Relaxed structures: GaAlSeS

Biaxial strain was applied to GaAlSeS in the (0001) plane. Positive strain is tensile. Indices refer to the conventional cell of the ordered crystal (P3m1). The atoms and the rest of the lattice relaxed, so that the only stress is the imposed one.

GaAlSeS (P3m1), relaxed in rev-vdW-DF2 (Quantum ESPRESSO):
{"group": "P3m1", "cell": {"a": 3.696, "c": 7.913}, "sites": [["Al", "1a", 0, 0, 0.2998], ["Ga", "1a", 0, 0, 0.9858], ["S", "1c", "2/3", "1/3", 0.4249], ["Se", "1b", "1/3", "2/3", 0.8301]]}

GaAlSeS (P3m1), relaxed in PBEsol+D3(BJ) (GPAW):
{"group": "P3m1", "cell": {"a": 3.636, "c": 7.667}, "sites": [["Al", "1a", 0, 0, 0.3042], ["Ga", "1a", 0, 0, 0.9813], ["S", "1c", "2/3", "1/3", 0.4355], ["Se", "1b", "1/3", "2/3", 0.8196]]}

GaAlSeS (P3m1), relaxed in r2SCAN+rVV10 (VASP):
{"group": "P3m1", "cell": {"a": 3.671, "c": 7.967}, "sites": [["Al", "1a", 0, 0, 0.2983], ["Ga", "1a", 0, 0, 0.9872], ["S", "1c", "2/3", "1/3", 0.4204], ["Se", "1b", "1/3", "2/3", 0.8348]]}

GaAlSeS (P3m1), relaxed in LDA (SIESTA):
{"group": "P3m1", "cell": {"a": 3.656, "c": 7.775}, "sites": [["Al", "1a", 0, 0, 0.3013], ["Ga", "1a", 0, 0, 0.9837], ["S", "1c", "2/3", "1/3", 0.4307], ["Se", "1b", "1/3", "2/3", 0.825]]}

GaAlSeS (P3m1), -1% biaxial strain in the (0001) plane, relaxed in r2SCAN+D3(BJ) (VASP):
{"group": "P3m1", "cell": {"a": 3.63, "c": 7.983}, "sites": [["Al", "1a", 0, 0, 0.2976], ["Ga", "1a", 0, 0, 0.9875], ["S", "1c", "2/3", "1/3", 0.4215], ["Se", "1b", "1/3", "2/3", 0.8339]]}

GaAlSeS (P3m1), -1% biaxial strain in the (0001) plane, relaxed in rev-vdW-DF2 (Quantum ESPRESSO):
{"group": "P3m1", "cell": {"a": 3.659, "c": 7.972}, "sites": [["Al", "1a", 0, 0, 0.2985], ["Ga", "1a", 0, 0, 0.9867], ["S", "1c", "2/3", "1/3", 0.4253], ["Se", "1b", "1/3", "2/3", 0.8301]]}

GaAlSeS (P3m1), -1% biaxial strain in the (0001) plane, relaxed in PBEsol+D3(BJ) (GPAW):
{"group": "P3m1", "cell": {"a": 3.6, "c": 7.728}, "sites": [["Al", "1a", 0, 0, 0.3029], ["Ga", "1a", 0, 0, 0.9823], ["S", "1c", "2/3", "1/3", 0.4358], ["Se", "1b", "1/3", "2/3", 0.8196]]}

GaAlSeS (P3m1), -1% biaxial strain in the (0001) plane, relaxed in r2SCAN+rVV10 (VASP):
{"group": "P3m1", "cell": {"a": 3.635, "c": 8.018}, "sites": [["Al", "1a", 0, 0, 0.2972], ["Ga", "1a", 0, 0, 0.9878], ["S", "1c", "2/3", "1/3", 0.4211], ["Se", "1b", "1/3", "2/3", 0.8345]]}

GaAlSeS (P3m1), -1% biaxial strain in the (0001) plane, relaxed in LDA (SIESTA):
{"group": "P3m1", "cell": {"a": 3.62, "c": 7.845}, "sites": [["Al", "1a", 0, 0, 0.2998], ["Ga", "1a", 0, 0, 0.9849], ["S", "1c", "2/3", "1/3", 0.4306], ["Se", "1b", "1/3", "2/3", 0.8254]]}

GaAlSeS (P3m1), -2% biaxial strain in the (0001) plane, relaxed in r2SCAN+D3(BJ) (VASP):
{"group": "P3m1", "cell": {"a": 3.594, "c": 8.031}, "sites": [["Al", "1a", 0, 0, 0.2966], ["Ga", "1a", 0, 0, 0.9883], ["S", "1c", "2/3", "1/3", 0.4223], ["Se", "1b", "1/3", "2/3", 0.8335]]}

GaAlSeS (P3m1), -2% biaxial strain in the (0001) plane, relaxed in rev-vdW-DF2 (Quantum ESPRESSO):
{"group": "P3m1", "cell": {"a": 3.622, "c": 8.027}, "sites": [["Al", "1a", 0, 0, 0.2973], ["Ga", "1a", 0, 0, 0.9876], ["S", "1c", "2/3", "1/3", 0.4257], ["Se", "1b", "1/3", "2/3", 0.83]]}

GaAlSeS (P3m1), -2% biaxial strain in the (0001) plane, relaxed in PBEsol+D3(BJ) (GPAW):
{"group": "P3m1", "cell": {"a": 3.563, "c": 7.786}, "sites": [["Al", "1a", 0, 0, 0.3017], ["Ga", "1a", 0, 0, 0.9833], ["S", "1c", "2/3", "1/3", 0.4362], ["Se", "1b", "1/3", "2/3", 0.8195]]}

GaAlSeS (P3m1), -2% biaxial strain in the (0001) plane, relaxed in r2SCAN+rVV10 (VASP):
{"group": "P3m1", "cell": {"a": 3.598, "c": 8.064}, "sites": [["Al", "1a", 0, 0, 0.2963], ["Ga", "1a", 0, 0, 0.9884], ["S", "1c", "2/3", "1/3", 0.4219], ["Se", "1b", "1/3", "2/3", 0.834]]}

GaAlSeS (P3m1), -2% biaxial strain in the (0001) plane, relaxed in LDA (SIESTA):
{"group": "P3m1", "cell": {"a": 3.583, "c": 7.911}, "sites": [["Al", "1a", 0, 0, 0.2984], ["Ga", "1a", 0, 0, 0.986], ["S", "1c", "2/3", "1/3", 0.4305], ["Se", "1b", "1/3", "2/3", 0.8257]]}

GaAlSeS (P3m1), -3% biaxial strain in the (0001) plane, relaxed in r2SCAN+D3(BJ) (VASP):
{"group": "P3m1", "cell": {"a": 3.557, "c": 8.077}, "sites": [["Al", "1a", 0, 0, 0.2956], ["Ga", "1a", 0, 0, 0.9889], ["S", "1c", "2/3", "1/3", 0.423], ["Se", "1b", "1/3", "2/3", 0.833]]}

GaAlSeS (P3m1), -3% biaxial strain in the (0001) plane, relaxed in rev-vdW-DF2 (Quantum ESPRESSO):
{"group": "P3m1", "cell": {"a": 3.585, "c": 8.082}, "sites": [["Al", "1a", 0, 0, 0.2961], ["Ga", "1a", 0, 0, 0.9885], ["S", "1c", "2/3", "1/3", 0.4261], ["Se", "1b", "1/3", "2/3", 0.8299]]}

GaAlSeS (P3m1), -3% biaxial strain in the (0001) plane, relaxed in PBEsol+D3(BJ) (GPAW):
{"group": "P3m1", "cell": {"a": 3.527, "c": 7.841}, "sites": [["Al", "1a", 0, 0, 0.3005], ["Ga", "1a", 0, 0, 0.9842], ["S", "1c", "2/3", "1/3", 0.4367], ["Se", "1b", "1/3", "2/3", 0.8193]]}

GaAlSeS (P3m1), -3% biaxial strain in the (0001) plane, relaxed in r2SCAN+rVV10 (VASP):
{"group": "P3m1", "cell": {"a": 3.561, "c": 8.107}, "sites": [["Al", "1a", 0, 0, 0.2954], ["Ga", "1a", 0, 0, 0.989], ["S", "1c", "2/3", "1/3", 0.4228], ["Se", "1b", "1/3", "2/3", 0.8334]]}

GaAlSeS (P3m1), -3% biaxial strain in the (0001) plane, relaxed in LDA (SIESTA):
{"group": "P3m1", "cell": {"a": 3.546, "c": 7.972}, "sites": [["Al", "1a", 0, 0, 0.2972], ["Ga", "1a", 0, 0, 0.987], ["S", "1c", "2/3", "1/3", 0.4306], ["Se", "1b", "1/3", "2/3", 0.8258]]}

GaAlSeS (P3m1), -3% biaxial strain in the (0001) plane, other dimensions held, relaxed in r2SCAN+D3(BJ) (VASP):
{"group": "P3m1", "cell": {"a": 3.557, "c": 7.931}, "sites": [["Al", "1a", 0, 0, 0.2982], ["Ga", "1a", 0, 0, 0.9868], ["S", "1c", "2/3", "1/3", 0.4272], ["Se", "1b", "1/3", "2/3", 0.8285]]}

GaAlSeS (P3m1), -3% biaxial strain in the (0001) plane, other dimensions held, relaxed in rev-vdW-DF2 (Quantum ESPRESSO):
{"group": "P3m1", "cell": {"a": 3.585, "c": 7.913}, "sites": [["Al", "1a", 0, 0, 0.2991], ["Ga", "1a", 0, 0, 0.9859], ["S", "1c", "2/3", "1/3", 0.4311], ["Se", "1b", "1/3", "2/3", 0.8246]]}

GaAlSeS (P3m1), -3% biaxial strain in the (0001) plane, other dimensions held, relaxed in PBEsol+D3(BJ) (GPAW):
{"group": "P3m1", "cell": {"a": 3.527, "c": 7.667}, "sites": [["Al", "1a", 0, 0, 0.3035], ["Ga", "1a", 0, 0, 0.9816], ["S", "1c", "2/3", "1/3", 0.4417], ["Se", "1b", "1/3", "2/3", 0.8138]]}

GaAlSeS (P3m1), -3% biaxial strain in the (0001) plane, other dimensions held, relaxed in r2SCAN+rVV10 (VASP):
{"group": "P3m1", "cell": {"a": 3.561, "c": 7.965}, "sites": [["Al", "1a", 0, 0, 0.2978], ["Ga", "1a", 0, 0, 0.987], ["S", "1c", "2/3", "1/3", 0.4269], ["Se", "1b", "1/3", "2/3", 0.8289]]}

GaAlSeS (P3m1), -3% biaxial strain in the (0001) plane, other dimensions held, relaxed in LDA (SIESTA):
{"group": "P3m1", "cell": {"a": 3.546, "c": 7.776}, "sites": [["Al", "1a", 0, 0, 0.3007], ["Ga", "1a", 0, 0, 0.984], ["S", "1c", "2/3", "1/3", 0.4366], ["Se", "1b", "1/3", "2/3", 0.8194]]}
